Relaxed structures: Ca2Rh3AlSi4

One point defect at a time was put into Ca2Rh3AlSi4: Ca vacancy; Rh vacancy (5-fold site); Ca interstitial. The perfect cell has 30 atoms. Its lattice was held, and the atoms relaxed.

A neutral Ca vacancy in Ca2Rh3AlSi4 (P-4m2), 30-atom cell, relaxed in r2SCAN:
29
Lattice="-4.036 -4.036 0 -8.072 4.036 0 0 0 -10.4017" pbc="T T T"
Al -6.054 -2.018 -10.385
Al -1.987 -1.984 -10.381
Rh -8.055 0.008 -10.383
Rh -4.036 0 -10.386
Rh -0.017 -0.008 -10.383
Al -6.085 1.984 -10.381
Si -10.09 0 -8.963
Si -6.069 -0.001 -8.888
Si -2.003 0.001 -8.888
Ca -4.046 -1.998 -7.752
Ca -4.026 1.998 -7.752
Rh -1.936 -0.057 -6.47
Rh -10.09 0 -6.544
Rh -6.136 0.057 -6.47
Si -6.054 -2.018 -5.255
Si -4.036 0 -5.28
Si -12.031 0.003 -5.186
Si -8.149 -0.003 -5.186
Si -10.075 1.961 -5.21
Si -6.069 2.075 -5.21
Rh -4.044 -1.989 -3.937
Rh -8.072 2.018 -3.913
Rh -4.028 1.989 -3.937
Ca -6.069 0.008 -2.66
Ca -2.003 -0.008 -2.66
Ca -10.09 0 -2.6
Si -4.025 -2.017 -1.465
Si -8.072 2.018 -1.48
Si -4.047 2.017 -1.465

A neutral Ca vacancy in Ca2Rh3AlSi4 (P-4m2), 30-atom cell, relaxed in PBEsol:
29
Lattice="-4.0102 -4.0102 0 -8.0204 4.0102 0 0 0 -10.3758" pbc="T T T"
Al -6.015 -2.005 -10.363
Al -1.981 -1.982 -10.356
Rh -8.011 0.004 -10.361
Rh -4.01 0 -10.365
Rh -0.01 -0.004 -10.361
Al -6.039 1.982 -10.356
Si -10.025 0 -8.912
Si -6.035 0.002 -8.862
Si -1.985 -0.002 -8.862
Ca -4.021 -1.985 -7.735
Ca -3.999 1.985 -7.735
Rh -1.93 -0.051 -6.466
Rh -10.025 0 -6.519
Rh -6.09 0.051 -6.466
Si -4.01 0 -5.267
Si -6.015 -2.005 -5.241
Si -11.969 -0.001 -5.173
Si -8.082 0.001 -5.173
Si -10.008 1.962 -5.196
Si -6.033 2.048 -5.196
Rh -4.017 -1.977 -3.921
Rh -8.02 2.005 -3.887
Rh -4.004 1.977 -3.921
Ca -10.025 0 -2.601
Ca -6.028 0.005 -2.647
Ca -1.993 -0.005 -2.647
Si -3.999 -2.004 -1.478
Si -8.02 2.005 -1.48
Si -4.021 2.004 -1.478

A neutral Rh vacancy (5-fold site) in Ca2Rh3AlSi4 (P-4m2), 30-atom cell, relaxed in r2SCAN:
29
Lattice="-4.036 -4.036 0 -8.072 4.036 0 0 0 -10.4017" pbc="T T T"
Rh -4.158 -3.868 -10.397
Al -2.22 -1.877 -10.389
Rh -7.95 -0.168 -10.397
Al -5.852 1.877 -10.389
Si -10.09 0 -9.119
Si -6.006 -0.05 -8.805
Si -2.066 0.05 -8.805
Ca -8.072 2.018 -7.948
Ca -4.039 -2.016 -7.647
Ca -4.033 2.016 -7.647
Rh -10.09 0 -6.722
Rh -1.919 -0.097 -6.361
Rh -6.153 0.097 -6.361
Si -6.054 -2.018 -5.185
Si -4.036 0 -5.18
Si -8.226 0.149 -5.192
Si -9.953 1.864 -5.195
Si -6.191 2.172 -5.195
Si -7.917 3.887 -5.192
Rh -3.953 -2.103 -4.011
Rh -8.155 -1.933 -4.011
Ca -1.941 -0.079 -2.751
Ca -6.13 0.079 -2.751
Ca -10.09 0 -2.528
Si -4.086 -1.95 -1.62
Si -3.986 1.95 -1.62
Si -8.072 2.018 -1.091
Al -6.054 -2.018 0
Rh -4.036 0 -0.003

A neutral Rh vacancy (5-fold site) in Ca2Rh3AlSi4 (P-4m2), 30-atom cell, relaxed in PBEsol:
29
Lattice="-4.0102 -4.0102 0 -8.0204 4.0102 0 0 0 -10.3758" pbc="T T T"
Rh -4.115 -3.856 -10.37
Al -2.189 -1.89 -10.365
Rh -7.916 -0.154 -10.37
Al -5.832 1.89 -10.365
Si -10.025 0 -9.037
Si -5.969 -0.049 -8.791
Si -2.051 0.049 -8.791
Ca -8.02 2.005 -7.921
Ca -4.006 -2.007 -7.634
Ca -4.015 2.007 -7.634
Rh -10.025 0 -6.646
Rh -1.921 -0.08 -6.376
Rh -6.099 0.08 -6.376
Si -6.015 -2.005 -5.176
Si -4.01 0 -5.17
Si -8.134 0.173 -5.156
Si -9.87 1.891 -5.164
Si -6.171 2.119 -5.164
Si -7.907 3.838 -5.156
Rh -3.927 -2.093 -4.001
Rh -8.104 -1.917 -4.001
Ca -1.941 -0.068 -2.735
Ca -6.079 0.068 -2.735
Ca -10.025 0 -2.549
Si -4.058 -1.945 -1.624
Si -3.962 1.945 -1.624
Si -8.02 2.005 -1.151
Al -6.015 -2.005 -0.013
Rh -4.01 0 -0.013

A neutral Ca interstitial in Ca2Rh3AlSi4 (P-4m2), 30-atom cell, relaxed in r2SCAN:
31
Lattice="-4.036 -4.036 0 -8.072 4.036 0 0 0 -10.4017" pbc="T T T"
Si -10.09 0 -9.706
Si -6.088 0.018 -8.921
Si -1.984 -0.018 -8.921
Ca -4.057 -1.96 -7.818
Ca -4.015 1.96 -7.818
Ca -8.937 1.11 -7.551
Ca -7.207 2.926 -7.551
Rh -6.021 -0.053 -6.614
Rh -2.051 0.053 -6.614
Rh -10.09 0 -5.303
Si -6.054 -2.018 -5.201
Si -4.036 0 -5.213
Si -2.084 -1.7 -5.102
Si -7.756 -0.08 -5.083
Si -0.316 0.08 -5.083
Si -5.988 1.7 -5.102
Rh -8.072 2.018 -4.026
Rh -4.033 -2.001 -3.9
Rh -4.039 2.001 -3.9
Ca -5.995 -0.062 -2.642
Ca -2.077 0.062 -2.642
Ca -10.09 0 -2.491
Si -8.072 2.018 -1.637
Si -4.057 -1.997 -1.535
Si -4.015 1.997 -1.535
Al -2.004 -1.785 -0.163
Al -6.068 1.785 -0.163
Rh -7.899 -0.037 -0.14
Rh -0.173 0.037 -0.14
Al -6.054 -2.018 -0.029
Rh -4.036 0 -0.035

A neutral Ca interstitial in Ca2Rh3AlSi4 (P-4m2), 30-atom cell, relaxed in PBEsol:
31
Lattice="-4.0102 -4.0102 0 -8.0204 4.0102 0 0 0 -10.3758" pbc="T T T"
Si -10.025 0 -9.663
Si -6.043 0.013 -8.896
Si -1.978 -0.013 -8.896
Ca -4.022 -1.959 -7.805
Ca -3.998 1.959 -7.805
Ca -8.879 1.104 -7.525
Ca -7.162 2.906 -7.525
Rh -5.972 -0.061 -6.604
Rh -2.049 0.061 -6.604
Rh -10.025 0 -5.284
Si -6.015 -2.005 -5.184
Si -4.01 0 -5.195
Si -2.074 -1.69 -5.098
Si -7.707 -0.082 -5.078
Si -0.314 0.082 -5.078
Si -5.947 1.69 -5.098
Rh -8.02 2.005 -4.02
Rh -4.008 -1.989 -3.882
Rh -4.013 1.989 -3.882
Ca -5.959 -0.058 -2.636
Ca -2.062 0.058 -2.636
Ca -10.025 0 -2.477
Si -8.02 2.005 -1.646
Si -4.03 -1.984 -1.536
Si -3.99 1.984 -1.536
Al -1.987 -1.776 -0.162
Al -6.033 1.776 -0.162
Rh -7.847 -0.035 -0.137
Rh -0.173 0.035 -0.137
Al -6.015 -2.005 -0.029
Rh -4.01 0 -0.033
